Relaxed structures: Mo3Al2

In Mo3Al2, every Al atom was replaced by P or Ga. Each began in the structure of Mo3Al2, and the atoms and the lattice relaxed within its symmetry.

Mo3Al2 (P4/mbm), unstable to distortion according to a learned potential, relaxed in SOGGA11 (VASP):
{"group": "P4/mbm", "cell": {"a": 6.754, "c": 3.353}, "sites": [["Al", "4g", 0.1307, 0.3693, 0], ["Mo", "2a", 0, 0, 0], ["Mo", "4h", 0.1705, 0.6705, 0.5]]}

Mo3Al2 (P4/mbm), unstable to distortion according to a learned potential, relaxed in LAK (VASP):
{"group": "P4/mbm", "cell": {"a": 6.792, "c": 3.396}, "sites": [["Al", "4g", 0.1296, 0.3704, 0], ["Mo", "2a", 0, 0, 0], ["Mo", "4h", 0.1709, 0.6709, 0.5]]}

Mo3P2 (P4/mbm), unstable to distortion according to a learned potential, relaxed in PBEsol (VASP):
{"group": "P4/mbm", "cell": {"a": 6.63, "c": 3.141}, "sites": [["Mo", "2a", 0, 0, 0], ["Mo", "4h", 0.145, 0.645, 0.5], ["P", "4g", 0.1529, 0.3471, 0]]}

Mo3P2 (P4/mbm), unstable to distortion according to a learned potential, relaxed in SOGGA11 (VASP):
{"group": "P4/mbm", "cell": {"a": 6.702, "c": 3.194}, "sites": [["Mo", "2a", 0, 0, 0], ["Mo", "4h", 0.141, 0.641, 0.5], ["P", "4g", 0.1587, 0.3413, 0]]}

Mo3P2 (P4/mbm), unstable to distortion according to a learned potential, relaxed in LAK (VASP):
{"group": "P4/mbm", "cell": {"a": 6.691, "c": 3.225}, "sites": [["Mo", "2a", 0, 0, 0], ["Mo", "4h", 0.1438, 0.6438, 0.5], ["P", "4g", 0.154, 0.3459, 0]]}

Mo3Ga2 (P4/mbm), unstable to distortion according to a learned potential, relaxed in PBEsol (VASP):
{"group": "P4/mbm", "cell": {"a": 6.699, "c": 3.323}, "sites": [["Ga", "4g", 0.1304, 0.3696, 0], ["Mo", "2a", 0, 0, 0], ["Mo", "4h", 0.1704, 0.6704, 0.5]]}

Mo3Ga2 (P4/mbm), unstable to distortion according to a learned potential, relaxed in SOGGA11 (VASP):
{"group": "P4/mbm", "cell": {"a": 6.77, "c": 3.379}, "sites": [["Ga", "4g", 0.1314, 0.3686, 0], ["Mo", "2a", 0, 0, 0], ["Mo", "4h", 0.1701, 0.6701, 0.5]]}

Mo3Ga2 (P4/mbm), unstable to distortion according to a learned potential, relaxed in LAK (VASP):
{"group": "P4/mbm", "cell": {"a": 6.795, "c": 3.423}, "sites": [["Ga", "4g", 0.1296, 0.3704, 0], ["Mo", "2a", 0, 0, 0], ["Mo", "4h", 0.1717, 0.6717, 0.5]]}

Mo3Ga2 (P4/mbm), held on the lattice of Mo3Al2, relaxed in r2SCAN (VASP):
{"group": "P4/mbm", "cell": {"a": 6.74, "c": 3.345}, "sites": [["Ga", "4g", 0.1296, 0.3704, 0], ["Mo", "2a", 0, 0, 0], ["Mo", "4h", 0.1714, 0.6714, 0.5]]}

Mo3Ga2 (P4/mbm), held on the lattice of Mo3Al2, relaxed in PBEsol (VASP):
{"group": "P4/mbm", "cell": {"a": 6.724, "c": 3.318}, "sites": [["Ga", "4g", 0.1304, 0.3696, 0], ["Mo", "2a", 0, 0, 0], ["Mo", "4h", 0.1703, 0.6703, 0.5]]}

Mo3Ga2 (P4/mbm), held on the lattice of Mo3Al2, relaxed in SOGGA11 (VASP):
{"group": "P4/mbm", "cell": {"a": 6.754, "c": 3.353}, "sites": [["Ga", "4g", 0.1313, 0.3687, 0], ["Mo", "2a", 0, 0, 0], ["Mo", "4h", 0.1702, 0.6702, 0.5]]}

Mo3Ga2 (P4/mbm), held on the lattice of Mo3Al2, relaxed in LAK (VASP):
{"group": "P4/mbm", "cell": {"a": 6.792, "c": 3.396}, "sites": [["Ga", "4g", 0.1294, 0.3706, 0], ["Mo", "2a", 0, 0, 0], ["Mo", "4h", 0.1718, 0.6718, 0.5]]}
